Co3Pt (P4/mmm)

This crystal was modelled from Fe3Ni (Cmmm) by replacing Fe by Co, then replacing Ni by Pt.

Method
Structure relaxed by PBEsol in our DFT code. Also run on that structure: the hybrid HSE06 (our DFT code). Relaxed separately: the machine-learned potential MACE-MPA-0.

Computing times, on virtual CPUs of a shared Intel Xeon server
Method | k-points | One run
PBEsol (our DFT code) | 16×16×6 | 2.5 min on 1 CPU
r2SCAN (our DFT code) | 16×16×6 | 1.8 min on 1 CPU
HSE06 (our DFT code) | 15×15×6 | 1.9 min on 12 CPUs
HSE12 (our DFT code) | 15×15×6 | 96 s on 12 CPUs
RPA@PBEsol (VASP) | n/a | not given
MACE-MPA-0 | n/a | under 1 s on 1 CPU
PBEsol+DMFT (w2dynamics) | 18×18×8 | not given
One run is the wall time to compute the 4-atom cell from scratch, at fixed geometry with those k-points, plus any analysis of its bands, orbitals and charges, which differs between methods. The RPA's time for a cell covers about twenty starts of its program, on the primitive cell and several k-meshes, which count as one run. DMFT's k-points and times are for primitive cells, which can have fewer atoms, and one run covers its bands and all the iterations of its loop.

HSE06 tends to make a metal's bands too wide and its moments too large, so a GGA is often nearer to measurement. The density of states is a broadened average over interpolated bands, and can be 20% or more from the value at the Fermi level itself. Bulk Co3Pt (Co3Pt) was computed with parallel spins. At its relaxed geometry under PBEsol, the lower of two antiparallel starts ends about 20 meV per magnetic atom higher, and no other order was tried. A review of the runs doubts the formation energy from HSE06 (our DFT code), as the result may owe much to the strain of another method's geometry.

Structure
data_Co3Pt
_symmetry_space_group_name_H-M 'P4/mmm'
_symmetry_Int_Tables_number 123
_cell_length_a 2.602
_cell_length_b 2.602
_cell_length_c 6.935
_cell_angle_alpha 90
_cell_angle_beta 90
_cell_angle_gamma 90
loop_
_atom_site_label
_atom_site_fract_x
_atom_site_fract_y
_atom_site_fract_z
Co1 0 0 0
Co2 0.5 0.5 0.2294
Pt1 0 0 0.5

Stability
At 0 K, PBEsol finds no imaginary vibration at the zone centre. The RPA's numerical error is about 5 meV per atom in a crystal with a clear gap and 15 in one without (40 in a magnetic metal), or at times three times that, so it doesn't resolve smaller differences. Its formation energies count from magnetic elements whose own energies can be 0.1 to 0.2 eV per atom off. In RPA@PBEsol (VASP), at the PBEsol geometry and so with some strain energy, this crystal's formation energy from the elements is −0.059 eV/atom.

Properties
Property | Method and value
Formation energy (eV/atom) | PBEsol gives 0.000, MACE-MPA-0 gives −0.020
Spin moment per atom (μB) | PBEsol gives 1.34, HSE06 gives 1.64
Volume per atom (Å³) | PBEsol gives 11.74, MACE-MPA-0 gives 12.33
Bulk modulus (GPa) | PBEsol gives 247, MACE-MPA-0 gives 220
Density of states within 0.4 eV of E_F (states/eV per atom) | PBEsol gives 1.12, HSE06 gives 0.47

It has no band gap in PBEsol, and the states at the Fermi level are mainly Co d. It has none in HSE06 or HSE12 either. Dynamical mean-field theory (PBEsol+DMFT in w2dynamics; U = 7.3 eV and J = 0.88 eV on Co d) describes the paramagnet at 600 K. Such results depend on U and J. The paramagnet is a metal whose quasiparticles are damped, so its mass enhancement is rough. It has a mass enhancement of 2.6 and unscreened d moments of up to 1.0 μB.

Experiment
A sample of this composition has been made, with a cell that fits Pm-3m (quoted by Okafor et al., 2024).